Relaxed structures: Cr

In pure Cr, one Cr atom in 32 (12-fold site) was replaced by Na or Zr. All runs used one cell of 32 atoms, in which the atoms and the lattice relaxed.

Na substituting for Cr (12-fold site) in Cr (Pm-3n), 1 in 32, relaxed in r2SCAN:
{"group": "Im-3", "cell": {"a": 9.067}, "sites": [["Cr", "6b", 0, 0, 0.5], ["Cr", "8c", 0.25, 0.25, 0.25], ["Cr", "24g", 0, 0.1273, 0.2598], ["Cr", "24g", 0, 0.3753, 0.2509], ["Na", "2a", 0, 0, 0]]}

Na substituting for Cr (12-fold site) in Cr (Pm-3n), 1 in 32, relaxed in PBEsol:
{"group": "Im-3", "cell": {"a": 9.023}, "sites": [["Cr", "6b", 0, 0, 0.5], ["Cr", "8c", 0.25, 0.25, 0.25], ["Cr", "24g", 0, 0.127, 0.2596], ["Cr", "24g", 0, 0.3751, 0.2511], ["Na", "2a", 0, 0, 0]]}

Na substituting for Cr (12-fold site) in Cr (Pm-3n), 1 in 32, relaxed in HSE06:
{"group": "Im-3", "cell": {"a": 9.007}, "sites": [["Cr", "6b", 0, 0, 0.5], ["Cr", "8c", 0.25, 0.25, 0.25], ["Cr", "24g", 0, 0.1297, 0.2603], ["Cr", "24g", 0, 0.3739, 0.2509], ["Na", "2a", 0, 0, 0]]}

Zr substituting for Cr (12-fold site) in Cr (Pm-3n), 1 in 32, relaxed in r2SCAN:
{"group": "Im-3", "cell": {"a": 9.104}, "sites": [["Cr", "6b", 0, 0, 0.5], ["Cr", "8c", 0.25, 0.25, 0.25], ["Cr", "24g", 0, 0.1293, 0.2614], ["Cr", "24g", 0, 0.3744, 0.2503], ["Zr", "2a", 0, 0, 0]]}

Zr substituting for Cr (12-fold site) in Cr (Pm-3n), 1 in 32, relaxed in PBEsol:
{"group": "Im-3", "cell": {"a": 9.058}, "sites": [["Cr", "6b", 0, 0, 0.5], ["Cr", "8c", 0.25, 0.25, 0.25], ["Cr", "24g", 0, 0.1285, 0.2611], ["Cr", "24g", 0, 0.3748, 0.2504], ["Zr", "2a", 0, 0, 0]]}

Zr substituting for Cr (12-fold site) in Cr (Pm-3n), 1 in 32, relaxed in HSE06:
{"group": "Im-3", "cell": {"a": 9.056}, "sites": [["Cr", "6b", 0, 0, 0.5], ["Cr", "8c", 0.25, 0.25, 0.25], ["Cr", "24g", 0, 0.1348, 0.2621], ["Cr", "24g", 0, 0.3705, 0.2501], ["Zr", "2a", 0, 0, 0]]}

Zr substituting for Cr (12-fold site) in Cr (Pm-3n), 1 in 32, relaxed in HISS:
{"group": "Im-3", "cell": {"a": 9.027}, "sites": [["Cr", "6b", 0, 0, 0.5], ["Cr", "8c", 0.25, 0.25, 0.25], ["Cr", "24g", 0, 0.1354, 0.2623], ["Cr", "24g", 0, 0.3707, 0.2496], ["Zr", "2a", 0, 0, 0]]}
